Relaxed structures: PtCu3

Films of PtCu3 with (11-20) faces were cut to different thicknesses. Each has the bulk's composition, and bare surfaces. Indices refer to the conventional cell of the ordered crystal (R-3m). On the cubic axes of the simpler crystal in which Cu and Pt aren't told apart, (11-20) is of the type {110}. The in-plane lattice was held at the bulk's, and all atoms relaxed.

PtCu3 (R-3m), relaxed in r2SCAN:
{"group": "R-3m", "cell": {"a": 2.659, "c": 49.85}, "sites": [["Cu", "3a", 0, 0, 0], ["Cu", "3b", 0, 0, 0.5], ["Cu", "6c", 0, 0, 0.1267], ["Cu", "6c", 0, 0, 0.2463], ["Pt", "6c", 0, 0, 0.3768]]}

PtCu3 (R-3m), relaxed in PBEsol:
{"group": "R-3m", "cell": {"a": 2.645, "c": 49.66}, "sites": [["Cu", "3a", 0, 0, 0], ["Cu", "3b", 0, 0, 0.5], ["Cu", "6c", 0, 0, 0.1267], ["Cu", "6c", 0, 0, 0.2464], ["Pt", "6c", 0, 0, 0.3767]]}

PtCu3 (R-3m), relaxed in r2SCAN+D3(BJ)-ATM:
{"group": "R-3m", "cell": {"a": 2.652, "c": 49.702}, "sites": [["Cu", "3a", 0, 0, 0], ["Cu", "3b", 0, 0, 0.5], ["Cu", "6c", 0, 0, 0.1268], ["Cu", "6c", 0, 0, 0.2462], ["Pt", "6c", 0, 0, 0.3768]]}

The (11-20) surface of PtCu3 (R-3m), 4.0 Å film, relaxed in r2SCAN:
24
Lattice="16.6873 -0.0076 0 -0.4215 4.5857 0 0 0 15.6411" pbc="T T F"
Pt 14.493 0.57 6.491
Pt 1.773 4.008 6.491
Cu 8.344 -0.004 6.643
Cu 4.183 1.115 6.611
Cu 10.224 1.723 6.645
Cu -0.211 2.293 6.563
Cu 6.041 2.855 6.645
Cu 12.083 3.463 6.611
Cu 0 0 7.821
Cu 6.246 0.558 7.821
Cu 12.317 1.177 7.821
Pt 1.969 1.713 7.821
Cu 8.133 2.289 7.821
Pt 14.297 2.865 7.821
Cu 3.949 3.401 7.821
Cu 10.02 4.02 7.821
Cu 8.344 -0.004 8.998
Cu 4.183 1.115 9.03
Cu 10.224 1.723 8.997
Cu 6.041 2.855 8.997
Cu 12.083 3.463 9.03
Pt 14.493 0.57 9.15
Cu -0.211 2.293 9.078
Pt 1.773 4.008 9.15

The (11-20) surface of PtCu3 (R-3m), 4.0 Å film, relaxed in PBEsol:
24
Lattice="16.624 -0.0057 0 -0.4194 4.5627 0 0 0 15.6411" pbc="T T F"
Pt 14.439 0.57 6.501
Pt 1.766 3.987 6.501
Cu 8.312 -0.003 6.643
Cu 4.164 1.11 6.612
Cu 10.186 1.716 6.644
Cu -0.21 2.281 6.569
Cu 6.018 2.841 6.644
Cu 12.041 3.447 6.612
Cu 0 0 7.821
Cu 6.223 0.557 7.821
Cu 12.27 1.173 7.821
Pt 1.962 1.703 7.821
Cu 8.102 2.278 7.821
Pt 14.243 2.853 7.821
Cu 3.935 3.384 7.821
Cu 9.982 4 7.821
Cu 8.312 -0.003 8.998
Cu 4.164 1.11 9.029
Cu 10.186 1.716 8.997
Cu 6.018 2.841 8.997
Cu 12.041 3.447 9.029
Pt 14.439 0.57 9.14
Cu -0.21 2.281 9.072
Pt 1.766 3.987 9.14

The (11-20) surface of PtCu3 (R-3m), 5.3 Å film, relaxed in r2SCAN:
32
Lattice="16.6873 -0.0076 0 -0.4215 4.5857 0 0 0 16.9617" pbc="T T F"
Pt 14.501 0.524 6.447
Pt 1.765 4.054 6.447
Cu -0.211 2.293 6.541
Cu 4.145 1.187 6.681
Cu 10.233 1.698 6.745
Cu 6.033 2.88 6.745
Cu 12.121 3.391 6.681
Cu 8.344 -0.004 6.754
Cu 0 0 7.704
Cu 6.222 0.592 7.786
Cu 12.341 1.092 7.756
Pt 1.935 1.765 7.773
Cu 8.133 2.289 7.785
Pt 14.331 2.813 7.773
Cu 3.924 3.486 7.756
Cu 10.044 3.986 7.786
Cu 8.344 -0.004 9.176
Pt 14.542 0.52 9.188
Cu 4.135 1.193 9.205
Cu 10.254 1.693 9.175
Cu 6.011 2.885 9.175
Cu 12.131 3.385 9.205
Pt 1.724 4.058 9.188
Cu -0.211 2.293 9.258
Cu 6.244 0.588 10.217
Cu 8.133 2.289 10.208
Cu 10.022 3.99 10.217
Cu 12.331 1.099 10.28
Cu 3.935 3.48 10.28
Cu 0 0 10.421
Pt 1.976 1.761 10.515
Pt 14.29 2.817 10.515

The (11-20) surface of PtCu3 (R-3m), 5.3 Å film, relaxed in PBEsol:
32
Lattice="16.624 -0.0057 0 -0.4194 4.5627 0 0 0 16.9617" pbc="T T F"
Pt 14.445 0.529 6.465
Pt 1.76 4.028 6.465
Cu -0.21 2.281 6.563
Cu 8.312 -0.003 6.748
Cu 4.134 1.175 6.682
Cu 10.19 1.692 6.741
Cu 6.014 2.865 6.741
Cu 12.071 3.382 6.682
Cu 0 0 7.72
Cu 6.204 0.588 7.791
Cu 12.288 1.094 7.763
Pt 1.935 1.75 7.779
Cu 8.102 2.278 7.79
Pt 14.269 2.807 7.779
Cu 3.917 3.463 7.763
Cu 10.001 3.969 7.791
Cu 8.312 -0.003 9.172
Pt 14.479 0.526 9.183
Cu 4.126 1.182 9.199
Cu 10.211 1.688 9.171
Cu -0.21 2.281 9.242
Cu 5.994 2.869 9.171
Cu 12.078 3.375 9.199
Pt 1.726 4.031 9.183
Cu 6.224 0.584 10.221
Cu 8.102 2.278 10.213
Cu 9.981 3.973 10.221
Cu 12.28 1.101 10.28
Cu 3.924 3.456 10.28
Cu 0 0 10.399
Pt 1.97 1.747 10.497
Pt 14.235 2.81 10.497

The (11-20) surface of PtCu3 (R-3m), 6.6 Å film, relaxed in r2SCAN:
40
Lattice="16.6873 -0.0076 0 -0.4215 4.5857 0 0 0 18.2823" pbc="T T F"
Pt 14.455 0.558 6.512
Pt 1.811 4.02 6.512
Cu -0.211 2.293 6.563
Cu 8.344 -0.004 6.732
Cu 4.216 1.138 6.663
Cu 10.196 1.725 6.73
Cu 6.07 2.853 6.73
Cu 12.05 3.44 6.663
Cu 0 0 7.7
Pt 1.975 1.728 7.725
Pt 14.29 2.85 7.725
Cu 6.26 0.575 7.843
Cu 12.282 1.14 7.806
Cu 3.984 3.438 7.806
Cu 10.006 4.003 7.843
Cu 8.133 2.289 7.863
Cu 8.344 -0.004 9.141
Pt 14.522 0.556 9.141
Cu 4.19 1.17 9.141
Cu 10.234 1.703 9.141
Cu -0.211 2.293 9.141
Cu 6.032 2.875 9.141
Cu 12.076 3.408 9.141
Pt 1.743 4.022 9.141
Cu 6.26 0.575 10.439
Cu 8.133 2.289 10.419
Cu 10.006 4.003 10.439
Cu 12.282 1.14 10.476
Cu 3.984 3.438 10.476
Cu 0 0 10.583
Pt 1.975 1.728 10.558
Pt 14.29 2.85 10.558
Cu 8.344 -0.004 11.55
Cu 4.216 1.138 11.619
Cu 10.196 1.725 11.553
Cu 6.07 2.853 11.553
Cu 12.05 3.44 11.619
Cu -0.211 2.293 11.72
Pt 14.455 0.558 11.77
Pt 1.811 4.02 11.77

The (11-20) surface of PtCu3 (R-3m), 6.6 Å film, relaxed in PBEsol:
40
Lattice="16.624 -0.0057 0 -0.4194 4.5627 0 0 0 18.2823" pbc="T T F"
Pt 14.406 0.557 6.517
Pt 1.798 4 6.517
Cu -0.21 2.281 6.57
Cu 8.312 -0.003 6.739
Cu 4.191 1.132 6.669
Cu 10.163 1.715 6.735
Cu 6.042 2.842 6.735
Cu 12.013 3.425 6.669
Cu 0 0 7.72
Pt 1.966 1.72 7.736
Pt 14.239 2.837 7.736
Cu 12.244 1.135 7.813
Cu 3.961 3.422 7.813
Cu 6.233 0.572 7.85
Cu 8.102 2.278 7.868
Cu 9.972 3.984 7.85
Cu 8.312 -0.003 9.141
Pt 14.466 0.554 9.141
Cu 4.167 1.164 9.141
Cu 10.197 1.697 9.141
Cu -0.21 2.281 9.141
Cu 6.008 2.86 9.141
Cu 12.038 3.393 9.141
Pt 1.739 4.003 9.141
Cu 6.233 0.572 10.432
Cu 8.102 2.278 10.415
Cu 9.972 3.984 10.432
Cu 12.244 1.135 10.469
Pt 1.966 1.72 10.547
Pt 14.239 2.837 10.547
Cu 3.961 3.422 10.469
Cu 0 0 10.562
Cu 8.312 -0.003 11.543
Cu 10.163 1.715 11.547
Cu 6.042 2.842 11.547
Cu 4.191 1.132 11.613
Cu 12.013 3.425 11.613
Cu -0.21 2.281 11.712
Pt 14.406 0.557 11.765
Pt 1.798 4 11.765

The (11-20) surface of PtCu3 (R-3m), 6.6 Å film, relaxed in r2SCAN+D3(BJ)-ATM:
40
Lattice="16.639 -0.0081 0 -0.4204 4.5738 0 0 0 18.2823" pbc="T T F"
Pt 14.413 0.554 6.509
Pt 1.805 4.011 6.509
Cu -0.21 2.287 6.564
Cu 8.319 -0.004 6.736
Cu 4.206 1.138 6.667
Cu 10.166 1.718 6.734
Cu 6.053 2.848 6.734
Cu 12.012 3.428 6.667
Cu 0 0 7.71
Pt 1.97 1.725 7.728
Pt 14.248 2.84 7.728
Cu 6.243 0.575 7.849
Cu 12.246 1.133 7.812
Cu 3.972 3.433 7.812
Cu 9.976 3.991 7.849
Cu 8.109 2.283 7.868
Cu 8.319 -0.004 9.141
Pt 14.479 0.552 9.141
Cu 4.179 1.17 9.141
Cu 10.203 1.696 9.141
Cu -0.21 2.287 9.141
Cu 6.015 2.87 9.141
Cu 12.04 3.396 9.141
Pt 1.74 4.014 9.141
Cu 6.243 0.575 10.433
Cu 8.109 2.283 10.414
Cu 9.976 3.991 10.433
Cu 12.246 1.133 10.47
Cu 3.972 3.433 10.47
Cu 0 0 10.573
Pt 1.97 1.725 10.554
Pt 14.248 2.84 10.554
Cu 8.319 -0.004 11.546
Cu 10.166 1.718 11.549
Cu 6.053 2.848 11.549
Cu 4.206 1.138 11.615
Cu 12.012 3.428 11.615
Cu -0.21 2.287 11.718
Pt 14.413 0.554 11.773
Pt 1.805 4.011 11.773
